Relaxed structures: MnCuGa

In MnCuGa, one Ga atom in 9 was replaced by Al, Ge or Cd. All runs used one cell of 27 atoms, in which the atoms and the lattice relaxed.

MnCuGa (P-62m), spin-polarized, relaxed in PBEsol:
{"group": "P-62m", "cell": {"a": 6.977, "c": 2.715}, "sites": [["Cu", "1a", 0, 0, 0], ["Cu", "2d", "1/3", "2/3", 0.5], ["Ga", "3g", 0, 0.3021, 0.5], ["Mn", "3f", 0, 0.6344, 0]]}

Al substituting for Ga in MnCuGa (P-62m), 1 in 9, spin-polarized, relaxed in PBEsol:
{"group": "Amm2", "cell": {"a": 8.142, "b": 12.088, "c": 6.978}, "sites": [["Al", "2a", 0, 0, 0.7001], ["Cu", "2b", 0.5, 0, 0.0001], ["Cu", "4c", 0.1691, 0, 0.0001], ["Cu", "4d", 0, 0.1663, 0.4993], ["Cu", "8f", 0.3327, 0.1664, 0.5003], ["Ga", "4c", 0.3329, 0, 0.6983], ["Ga", "4d", 0, 0.1506, 0.1491], ["Ga", "8f", 0.3334, 0.1514, 0.1514], ["Mn", "2b", 0.5, 0, 0.3654], ["Mn", "4c", 0.1667, 0, 0.3656], ["Mn", "4e", 0.5, 0.1832, 0.818], ["Mn", "8f", 0.1664, 0.1829, 0.8167]]}

Ge substituting for Ga in MnCuGa (P-62m), 1 in 9, spin-polarized, relaxed in PBEsol:
{"group": "Amm2", "cell": {"a": 8.145, "b": 12.06, "c": 6.978}, "sites": [["Cu", "2b", 0.5, 0, 0.0002], ["Cu", "4c", 0.169, 0, 0.0007], ["Cu", "4d", 0, 0.167, 0.4998], ["Cu", "8f", 0.333, 0.1669, 0.4998], ["Ga", "4c", 0.3357, 0, 0.696], ["Ga", "4d", 0, 0.1511, 0.152], ["Ga", "8f", 0.3335, 0.1515, 0.1518], ["Ge", "2a", 0, 0, 0.6969], ["Mn", "2b", 0.5, 0, 0.3644], ["Mn", "4c", 0.1669, 0, 0.3649], ["Mn", "4e", 0.5, 0.1823, 0.8173], ["Mn", "8f", 0.1663, 0.1819, 0.8176]]}

Cd substituting for Ga in MnCuGa (P-62m), 1 in 9, spin-polarized, relaxed in PBEsol:
{"group": "Amm2", "cell": {"a": 8.199, "b": 12.183, "c": 7.009}, "sites": [["Cd", "2a", 0, 0, 0.7043], ["Cu", "2b", 0.5, 0, 0.002], ["Cu", "4c", 0.1838, 0, 0.0048], ["Cu", "4d", 0, 0.1706, 0.4938], ["Cu", "8f", 0.333, 0.1657, 0.5009], ["Ga", "4c", 0.3358, 0, 0.6977], ["Ga", "4d", 0, 0.147, 0.1442], ["Ga", "8f", 0.3354, 0.153, 0.1524], ["Mn", "2b", 0.5, 0, 0.3662], ["Mn", "4c", 0.1679, 0, 0.3634], ["Mn", "4e", 0.5, 0.1829, 0.8185], ["Mn", "8f", 0.1699, 0.1859, 0.8173]]}
